Relaxed structures: TiSnSi2O8

Hydrostatic pressure was applied to TiSnSi2O8. The atoms and the lattice relaxed at each pressure.

TiSnSi2O8 (P3), relaxed in PBEsol (Quantum ESPRESSO):
{"group": "P3", "cell": {"a": 5.308, "c": 9.424}, "sites": [["O", "1a", 0, 0, 0.7757], ["O", "1c", "2/3", "1/3", 0.2303], ["O", "3d", 0.3334, 0.1657, 0.0023], ["O", "3d", 0.3495, 0.3258, 0.4954], ["Si", "1a", 0, 0, 0.9469], ["Si", "1c", "2/3", "1/3", 0.0584], ["Sn", "1a", 0, 0, 0.5731], ["Ti", "1c", "2/3", "1/3", 0.4225]]}

TiSnSi2O8 (P3), relaxed in LDA (SIESTA):
{"group": "P3", "cell": {"a": 5.106, "c": 9.457}, "sites": [["O", "1a", 0, 0, 0.7775], ["O", "1c", "2/3", "1/3", 0.2294], ["O", "3d", 0.3336, 0.0828, 0.0027], ["O", "3d", 0.3522, 0.3497, 0.4944], ["Si", "1a", 0, 0, 0.9477], ["Si", "1c", "2/3", "1/3", 0.0591], ["Sn", "1a", 0, 0, 0.5752], ["Ti", "1c", "2/3", "1/3", 0.4198]]}

TiSnSi2O8 (P3), at 1.5 GPa, relaxed in PBEsol (Quantum ESPRESSO) (doubtful):
{"group": "P3", "cell": {"a": 5.168, "c": 9.417}, "sites": [["O", "1a", 0, 0, 0.7759], ["O", "1c", "2/3", "1/3", 0.2299], ["O", "3d", 0.3334, 0.0992, 0.0022], ["O", "3d", 0.3506, 0.342, 0.4956], ["Si", "1a", 0, 0, 0.9467], ["Si", "1c", "2/3", "1/3", 0.0585], ["Sn", "1a", 0, 0, 0.574], ["Ti", "1c", "2/3", "1/3", 0.4216]]}

TiSnSi2O8 (P3), at 1.5 GPa, relaxed in LDA (SIESTA):
{"group": "P3", "cell": {"a": 4.997, "c": 9.461}, "sites": [["O", "1a", 0, 0, 0.7782], ["O", "1c", "2/3", "1/3", 0.2286], ["O", "3d", 0.007, 0.647, 0.4945], ["O", "3d", 0.3336, 0.0622, 0.0026], ["Si", "1a", 0, 0, 0.9478], ["Si", "1c", "2/3", "1/3", 0.059], ["Sn", "1a", 0, 0, 0.5768], ["Ti", "1c", "2/3", "1/3", 0.4185]]}

TiSnSi2O8 (P3), at 3 GPa, relaxed in PBEsol (Quantum ESPRESSO):
{"group": "P3", "cell": {"a": 5.066, "c": 9.415}, "sites": [["O", "1a", 0, 0, 0.7763], ["O", "1c", "2/3", "1/3", 0.2293], ["O", "3d", 0.001, 0.6487, 0.4957], ["O", "3d", 0.3335, 0.0769, 0.0021], ["Si", "1a", 0, 0, 0.9467], ["Si", "1c", "2/3", "1/3", 0.0585], ["Sn", "1a", 0, 0, 0.5752], ["Ti", "1c", "2/3", "1/3", 0.4206]]}

TiSnSi2O8 (P3), at 3 GPa, relaxed in LDA (SIESTA):
{"group": "P3", "cell": {"a": 4.92, "c": 9.457}, "sites": [["O", "1a", 0, 0, 0.7787], ["O", "1c", "2/3", "1/3", 0.228], ["O", "3d", 0.0133, 0.6465, 0.4946], ["O", "3d", 0.3337, 0.0495, 0.0025], ["Si", "1a", 0, 0, 0.9479], ["Si", "1c", "2/3", "1/3", 0.0589], ["Sn", "1a", 0, 0, 0.5779], ["Ti", "1c", "2/3", "1/3", 0.4175]]}

TiSnSi2O8 (P3), at 4.5 GPa, relaxed in PBEsol (Quantum ESPRESSO):
{"group": "P3", "cell": {"a": 4.984, "c": 9.411}, "sites": [["O", "1a", 0, 0, 0.7768], ["O", "1c", "2/3", "1/3", 0.2288], ["O", "3d", 0.008, 0.648, 0.4958], ["O", "3d", 0.3335, 0.0616, 0.002], ["Si", "1a", 0, 0, 0.9468], ["Si", "1c", "2/3", "1/3", 0.0583], ["Sn", "1a", 0, 0, 0.5762], ["Ti", "1c", "2/3", "1/3", 0.4197]]}

TiSnSi2O8 (P3), at 4.5 GPa, relaxed in LDA (SIESTA):
{"group": "P3", "cell": {"a": 4.861, "c": 9.451}, "sites": [["O", "1a", 0, 0, 0.7791], ["O", "1c", "2/3", "1/3", 0.2275], ["O", "3d", 0.0175, 0.6461, 0.4947], ["O", "3d", 0.3337, 0.0403, 0.0023], ["Si", "1a", 0, 0, 0.9481], ["Si", "1c", "2/3", "1/3", 0.0587], ["Sn", "1a", 0, 0, 0.5789], ["Ti", "1c", "2/3", "1/3", 0.4167]]}
